Relaxed structures: ZnSnO3

In ZnSnO3, a fraction x of the Sn atoms was replaced by Ge. Every composition used one cell of 10 atoms with 2 of these sites, and the atoms and the lattice relaxed.

ZnSnO3 (C2/m), relaxed in PBEsol (VASP):
{"group": "C2/m", "cell": {"a": 12.214, "b": 3.225, "c": 6.804, "beta": 107.46}, "sites": [["O", "4i", 0.0064, 0.5, 0.6982], ["O", "4i", 0.1143, 0, 0.0692], ["O", "4i", 0.176, 0, 0.5757], ["Sn", "2b", 0, 0.5, 0], ["Sn", "2c", 0, 0, 0.5], ["Zn", "4i", 0.2395, 0, 0.3141]]}

ZnSnO3 (C2/m), relaxed in LDA (SIESTA):
{"group": "C2/m", "cell": {"a": 11.873, "b": 3.233, "c": 6.77, "beta": 106.55}, "sites": [["O", "4i", 0.0032, 0, 0.1962], ["O", "4i", 0.1177, 0.5, 0.5619], ["O", "4i", 0.1791, 0.5, 0.0767], ["Sn", "2b", 0, 0.5, 0], ["Sn", "2c", 0, 0, 0.5], ["Zn", "4i", 0.239, 0.5, 0.8124]]}

Zn2SnGeO6 (C2/m), relaxed in LDA (SIESTA):
{"group": "C2/m", "cell": {"a": 11.245, "b": 3.118, "c": 6.57, "beta": 104.11}, "sites": [["Ge", "2b", 0, 0.5, 0], ["O", "4i", 0.0063, 0, 0.1877], ["O", "4i", 0.1266, 0.5, 0.5515], ["O", "4i", 0.1682, 0.5, 0.0595], ["Sn", "2c", 0, 0, 0.5], ["Zn", "4i", 0.2489, 0, 0.1972]]}

ZnGeO3 (C2/m), relaxed in PBEsol (VASP):
{"group": "C2/m", "cell": {"a": 11.567, "b": 2.974, "c": 6.276, "beta": 103.61}, "sites": [["Ge", "2b", 0, 0.5, 0], ["Ge", "2c", 0, 0, 0.5], ["O", "4i", 0.0034, 0, 0.8042], ["O", "4i", 0.1108, 0.5, 0.5425], ["O", "4i", 0.1654, 0.5, 0.0722], ["Zn", "4i", 0.2396, 0.5, 0.7925]]}

ZnGeO3 (C2/m), relaxed in LDA (SIESTA):
{"group": "C2/m", "cell": {"a": 11.142, "b": 2.976, "c": 6.225, "beta": 101.7}, "sites": [["Ge", "2b", 0, 0.5, 0], ["Ge", "2c", 0, 0, 0.5], ["O", "4i", 0.0131, 0, 0.807], ["O", "4i", 0.1154, 0.5, 0.529], ["O", "4i", 0.1684, 0.5, 0.0776], ["Zn", "4i", 0.2382, 0.5, 0.7884]]}
